Relaxed structures: V7Co6

Films of V7Co6 with (10-11) faces were cut to different thicknesses. Each has the bulk's composition, and bare surfaces. The in-plane lattice was held at the bulk's, and all atoms relaxed.

V7Co6 (R-3m), relaxed in PBEsol:
{"group": "R-3m", "cell": {"a": 4.656, "c": 23.921}, "sites": [["Co", "18h", 0.0063, 0.5031, 0.4112], ["V", "3a", 0, 0, 0], ["V", "6c", 0, 0, 0.1661], ["V", "6c", 0, 0, 0.3506], ["V", "6c", 0, 0, 0.4532]]}

V7Co6 (R-3m), relaxed in r2SCAN+rVV10:
{"group": "R-3m", "cell": {"a": 4.668, "c": 23.93}, "sites": [["Co", "18h", 0.0067, 0.5033, 0.4111], ["V", "3a", 0, 0, 0], ["V", "6c", 0, 0, 0.1659], ["V", "6c", 0, 0, 0.3508], ["V", "6c", 0, 0, 0.4528]]}

The (10-11) surface of V7Co6 (R-3m), 4.0 Å film, relaxed in r2SCAN:
13
Lattice="8.4368 -0.0064 0 -1.2949 4.4979 0 0 0 16.6037" pbc="T T F"
Co 5.414 1.559 6.705
V 3.989 3.584 6.867
V 6.402 4.278 7.166
V 3.429 0.987 7.823
Co 0.962 1.465 7.89
Co 0.298 3.769 7.89
V 7.144 2.057 8.302
Co 5.552 0.351 8.714
Co 4.889 2.655 8.714
V 2.422 3.132 8.78
V 6.591 4.333 9.437
V 1.862 0.536 9.737
Co 0.437 2.561 9.899

The (10-11) surface of V7Co6 (R-3m), 4.0 Å film, relaxed in PBEsol:
13
Lattice="8.4146 -0.0001 0 -1.2881 4.4743 0 0 0 16.6037" pbc="T T F"
Co 5.4 1.555 6.755
V 3.923 3.552 6.908
V 6.349 4.25 7.17
V 3.416 0.984 7.844
Co 0.941 1.451 7.844
Co 0.28 3.746 7.844
V 7.126 2.052 8.302
Co 5.559 0.358 8.759
Co 4.898 2.653 8.759
V 2.422 3.12 8.76
V 6.616 4.327 9.433
V 1.915 0.551 9.696
Co 0.439 2.549 9.848

The (10-11) surface of V7Co6 (R-3m), 4.0 Å film, relaxed in r2SCAN+rVV10:
13
Lattice="8.4198 -0.0046 0 -1.2913 4.4854 0 0 0 16.6037" pbc="T T F"
Co 5.407 1.557 6.71
V 3.98 3.574 6.865
V 6.386 4.267 7.161
V 3.422 0.985 7.821
Co 0.96 1.461 7.885
Co 0.299 3.758 7.885
V 7.13 2.053 8.302
Co 5.541 0.352 8.719
Co 4.88 2.648 8.719
V 2.418 3.125 8.783
V 6.583 4.324 9.442
V 1.86 0.536 9.739
Co 0.432 2.553 9.894

The (10-11) surface of V7Co6 (R-3m), 8.0 Å film, relaxed in r2SCAN:
26
Lattice="8.4368 -0.0064 0 -1.2949 4.4979 0 0 0 20.5798" pbc="T T F"
Co 5.304 1.527 6.659
V 3.966 3.577 6.81
V 6.306 4.251 7.099
V 3.354 0.966 7.804
Co 0.995 1.474 7.919
Co 0.331 3.779 7.919
V 7.147 2.057 8.135
Co 5.601 0.379 8.713
Co 4.945 2.657 8.713
V 2.467 3.146 9.021
V 6.617 4.34 9.618
Co 0.216 2.497 9.881
V 1.844 0.531 10.064
V 4.009 1.154 10.516
Co 4.342 3.685 10.699
V 6.378 1.836 10.962
V 2.091 3.037 11.558
Co 0.251 1.306 11.867
Co -0.388 3.525 11.867
V 5.848 4.119 12.444
Co 4.858 0.211 12.66
Co 4.226 2.404 12.66
V 2.499 0.719 12.776
V 6.688 1.925 13.481
V 0.592 2.606 13.769
Co 0.549 0.158 13.921

The (10-11) surface of V7Co6 (R-3m), 8.0 Å film, relaxed in PBEsol:
26
Lattice="8.4146 -0.0001 0 -1.2881 4.4743 0 0 0 20.5798" pbc="T T F"
Co 5.275 1.519 6.68
V 3.912 3.549 6.844
V 6.282 4.231 7.127
V 3.331 0.959 7.823
Co 0.993 1.469 7.92
Co 0.334 3.758 7.92
V 7.129 2.052 8.117
Co 5.591 0.385 8.727
Co 4.94 2.647 8.727
V 2.471 3.134 9.036
V 6.605 4.324 9.625
Co 0.213 2.484 9.873
V 1.84 0.53 10.067
V 3.998 1.151 10.513
Co 4.337 3.671 10.706
V 6.36 1.831 10.954
V 2.079 3.021 11.544
Co 0.248 1.296 11.853
Co -0.389 3.508 11.853
V 5.836 4.103 12.463
Co 4.846 0.212 12.66
Co 4.217 2.397 12.66
V 2.507 0.722 12.757
V 6.683 1.924 13.453
V 0.639 2.606 13.735
Co 0.564 0.162 13.9

The (10-11) surface of V7Co6 (R-3m), 8.0 Å film, relaxed in r2SCAN+rVV10:
26
Lattice="8.4198 -0.0046 0 -1.2913 4.4854 0 0 0 20.5798" pbc="T T F"
Co 5.296 1.525 6.666
V 3.942 3.563 6.819
V 6.292 4.24 7.1
V 3.346 0.963 7.81
Co 0.994 1.471 7.919
Co 0.332 3.767 7.919
V 7.133 2.054 8.138
Co 5.592 0.38 8.718
Co 4.938 2.651 8.718
V 2.464 3.138 9.028
V 6.606 4.33 9.625
Co 0.214 2.49 9.88
V 1.839 0.53 10.063
V 4.002 1.152 10.517
Co 4.336 3.677 10.7
V 6.364 1.832 10.955
V 2.086 3.029 11.552
Co 0.25 1.301 11.862
Co -0.388 3.516 11.862
V 5.837 4.109 12.442
Co 4.848 0.21 12.661
Co 4.217 2.4 12.661
V 2.495 0.718 12.77
V 6.678 1.922 13.48
V 0.608 2.604 13.761
Co 0.545 0.157 13.914

The (10-11) surface of V7Co6 (R-3m), 11.9 Å film, relaxed in r2SCAN:
39
Lattice="8.4368 -0.0064 0 -1.2949 4.4979 0 0 0 24.5559" pbc="T T F"
Co 5.268 1.517 6.625
V 3.915 3.563 6.805
V 6.296 4.248 7.085
V 3.331 0.959 7.811
Co 0.989 1.473 7.923
Co 0.326 3.776 7.923
V 7.135 2.054 8.123
Co 5.581 0.375 8.674
Co 4.926 2.65 8.674
V 2.445 3.139 9.05
V 6.635 4.345 9.583
Co 0.212 2.496 9.89
V 1.845 0.531 10.11
V 3.991 1.149 10.543
Co 4.317 3.678 10.641
V 6.357 1.83 10.86
V 2.07 3.031 11.626
Co 0.242 1.309 11.877
Co -0.394 3.518 11.877
V 5.851 4.12 12.278
Co 4.954 0.23 12.679
Co 4.318 2.439 12.679
V 2.49 0.717 12.93
V 6.639 1.911 13.696
Co 0.243 0.07 13.915
V 0.569 2.599 14.013
V 2.715 3.217 14.446
Co 4.348 1.252 14.666
V 5.067 3.894 14.973
V 2.115 0.609 15.506
Co 8.07 1.092 15.881
Co 7.415 3.366 15.881
V 5.861 1.687 16.433
Co 3.571 2.275 16.633
Co 2.939 4.47 16.633
V 1.229 2.789 16.744
V 5.405 3.991 17.471
V 0.644 0.185 17.751
Co 7.728 2.225 17.931

The (10-11) surface of V7Co6 (R-3m), 11.9 Å film, relaxed in PBEsol:
39
Lattice="8.4146 -0.0001 0 -1.2881 4.4743 0 0 0 24.5559" pbc="T T F"
Co 5.174 1.49 6.653
V 3.666 3.478 6.917
V 6.305 4.238 7.167
V 3.294 0.948 7.855
Co 0.994 1.478 7.932
Co 0.339 3.751 7.932
V 7.106 2.046 8.082
Co 5.574 0.379 8.689
Co 4.922 2.642 8.689
V 2.437 3.124 9.1
V 6.632 4.332 9.59
Co 0.185 2.476 9.887
V 1.849 0.532 10.135
V 3.985 1.147 10.561
Co 4.308 3.663 10.652
V 6.341 1.826 10.851
V 2.056 3.014 11.621
Co 0.24 1.301 11.877
Co -0.393 3.5 11.877
V 5.838 4.103 12.278
Co 4.943 0.232 12.679
Co 4.31 2.432 12.679
V 2.495 0.718 12.935
V 6.624 1.907 13.705
Co 0.242 0.07 13.904
V 0.565 2.585 13.995
V 2.702 3.2 14.421
Co 4.365 1.257 14.669
V 5.045 3.875 14.966
V 2.113 0.608 15.456
Co 8.043 1.09 15.866
Co 7.391 3.353 15.866
V 5.859 1.687 16.474
Co 3.557 2.255 16.624
Co 2.923 4.456 16.624
V 1.256 2.784 16.701
V 5.372 3.969 17.389
V 0.884 0.255 17.639
Co -0.624 2.243 17.903

The (10-11) surface of V7Co6 (R-3m), 11.9 Å film, relaxed in r2SCAN+rVV10:
39
Lattice="8.4198 -0.0046 0 -1.2913 4.4854 0 0 0 24.5559" pbc="T T F"
Co 5.262 1.515 6.637
V 3.892 3.549 6.816
V 6.278 4.236 7.088
V 3.323 0.957 7.823
Co 0.987 1.47 7.927
Co 0.326 3.765 7.927
V 7.122 2.05 8.129
Co 5.571 0.376 8.685
Co 4.919 2.644 8.685
V 2.442 3.131 9.062
V 6.624 4.336 9.592
Co 0.212 2.49 9.894
V 1.841 0.53 10.116
V 3.984 1.147 10.549
Co 4.309 3.669 10.646
V 6.345 1.827 10.862
V 2.066 3.023 11.627
Co 0.241 1.305 11.876
Co -0.393 3.508 11.876
V 5.84 4.11 12.278
Co 4.944 0.231 12.68
Co 4.31 2.434 12.68
V 2.485 0.715 12.929
V 6.626 1.908 13.694
Co 0.242 0.07 13.91
V 0.568 2.592 14.007
V 2.71 3.209 14.44
Co 4.34 1.249 14.662
V 5.055 3.884 14.963
V 2.11 0.607 15.494
Co 8.052 1.091 15.871
Co 7.4 3.358 15.871
V 5.849 1.684 16.427
Co 3.564 2.269 16.629
Co 2.934 4.459 16.629
V 1.228 2.782 16.733
V 5.401 3.984 17.467
V 0.659 0.19 17.74
Co 7.709 2.219 17.919
